Crystal record: Sc4NiPt2Au (R-3m)

This crystal was built from Sc4RhPt2Pd (R-3m) by replacing Rh by Ni, then replacing Pd by Au.

How was it computed?
The geometry is from r2SCAN (VASP, 500 eV cutoff) under symmetry constraints. Values from PBEsol (VASP) and the machine-learned potential PET-OMat-S follow a separate relaxation.

Computing times, on virtual CPUs of a shared Intel Xeon server
Method | k-points | One run
r2SCAN (VASP) | 10×10×10 | 2.9 min on 12 CPUs
PBEsol (VASP) | 10×10×10 | 1.8 min on 6 CPUs
MVS (VASP) | 10×10×10 | 5.4 min on 6 CPUs
PET-OMat-S | n/a | under 1 s on 1 CPU
One run is the wall time to compute the 8-atom cell from scratch, at fixed geometry with those k-points, plus any analysis of its bands, orbitals and charges, which differs between methods.

The properties listed below are for a state with no moment on Ni. The density of states is a broadened average over interpolated bands, and can be 20% or more from the value at the Fermi level itself. The k-mesh alone can make changes of about 3% in the density of states, so its trend here is hardly resolved.

What does the calculation predict?
Formation energy (eV/atom): r2SCAN gives −1.007, PBEsol gives −0.935, PET-OMat-S gives −0.941
Volume per atom (Å³): r2SCAN gives 17.73, PBEsol gives 17.27, PET-OMat-S gives 17.98
Bulk modulus (GPa): PET-OMat-S gives 116
Density of states at E_F (states/eV per atom): r2SCAN gives 0.59, PBEsol gives 0.66

It has no band gap in r2SCAN.

What is known of its stability?
At 0 K, PET-OMat-S finds no imaginary vibration in a supercell of 64 atoms.

Where are the atoms?
The crystal is trigonal, R-3m (No. 166, hexagonal axes), with a = 4.634 Å, c = 22.888 Å. Its sites are Sc 6c (0, 0, 0.1210), 6c (0, 0, 0.3724); Ni 3a (0, 0, 0); Au 3b (0, 0, 1/2); Pt 6c (0, 0, 0.2533).